Relaxed structures: InGaSe2

In InGaSe2, every In atom was replaced by Li, Na or Tl. Each began in the structure of InGaSe2, and the atoms and the lattice relaxed within its symmetry.

TlGaSe2 (P-6m2), relaxed in PBE+D3(BJ) (VASP) (doubtful):
{"group": "P-6m2", "cell": {"a": 3.95, "c": 16.351}, "sites": [["Ga", "2g", 0, 0, 0.0751], ["Se", "2g", 0, 0, 0.3248], ["Se", "2h", "1/3", "2/3", 0.142], ["Tl", "2h", "1/3", "2/3", 0.413]]}

NaGaSe2 (P-6m2), held on the lattice of InGaSe2, relaxed in PBE+D3(BJ) (VASP):
{"group": "P-6m2", "cell": {"a": 3.898, "c": 16.395}, "sites": [["Ga", "2g", 0, 0, 0.0751], ["Na", "2h", "1/3", "2/3", 0.4032], ["Se", "2g", 0, 0, 0.3114], ["Se", "2h", "1/3", "2/3", 0.1417]]}
